Relaxed structures: ScAu2In

In ScAu2In, every In atom was replaced by Mg or Al. Each began in the structure of ScAu2In, and the atoms and the lattice relaxed within its symmetry.

ScAu2In (Fm-3m), relaxed in PBEsol (VASP):
{"group": "Fm-3m", "cell": {"a": 6.686}, "sites": [["Au", "8c", 0.25, 0.25, 0.25], ["In", "4a", 0, 0, 0], ["Sc", "4b", 0, 0, 0.5]]}

ScAu2In (Fm-3m), relaxed in LDA (Quantum ESPRESSO):
{"group": "Fm-3m", "cell": {"a": 6.61}, "sites": [["Au", "8c", 0.25, 0.25, 0.25], ["In", "4a", 0, 0, 0], ["Sc", "4b", 0, 0, 0.5]]}

ScAu2Mg (Fm-3m), relaxed in PBEsol (VASP):
{"group": "Fm-3m", "cell": {"a": 6.604}, "sites": [["Au", "8c", 0.25, 0.25, 0.25], ["Mg", "4a", 0, 0, 0], ["Sc", "4b", 0, 0, 0.5]]}

ScAu2Mg (Fm-3m), relaxed in LDA (Quantum ESPRESSO):
{"group": "Fm-3m", "cell": {"a": 6.527}, "sites": [["Au", "8c", 0.25, 0.25, 0.25], ["Mg", "4a", 0, 0, 0], ["Sc", "4b", 0, 0, 0.5]]}

ScAu2Al (Fm-3m), relaxed in PBEsol (VASP):
{"group": "Fm-3m", "cell": {"a": 6.508}, "sites": [["Al", "4a", 0, 0, 0], ["Au", "8c", 0.25, 0.25, 0.25], ["Sc", "4b", 0, 0, 0.5]]}

ScAu2Al (Fm-3m), relaxed in LDA (Quantum ESPRESSO):
{"group": "Fm-3m", "cell": {"a": 6.444}, "sites": [["Al", "4a", 0, 0, 0], ["Au", "8c", 0.25, 0.25, 0.25], ["Sc", "4b", 0, 0, 0.5]]}

ScAu2Al (Fm-3m), held on the lattice of ScAu2In, relaxed in PBEsol (VASP):
{"group": "Fm-3m", "cell": {"a": 6.686}, "sites": [["Al", "4a", 0, 0, 0], ["Au", "8c", 0.25, 0.25, 0.25], ["Sc", "4b", 0, 0, 0.5]]}

ScAu2Al (Fm-3m), held on the lattice of ScAu2In, relaxed in LDA (Quantum ESPRESSO):
{"group": "Fm-3m", "cell": {"a": 6.61}, "sites": [["Al", "4a", 0, 0, 0], ["Au", "8c", 0.25, 0.25, 0.25], ["Sc", "4b", 0, 0, 0.5]]}
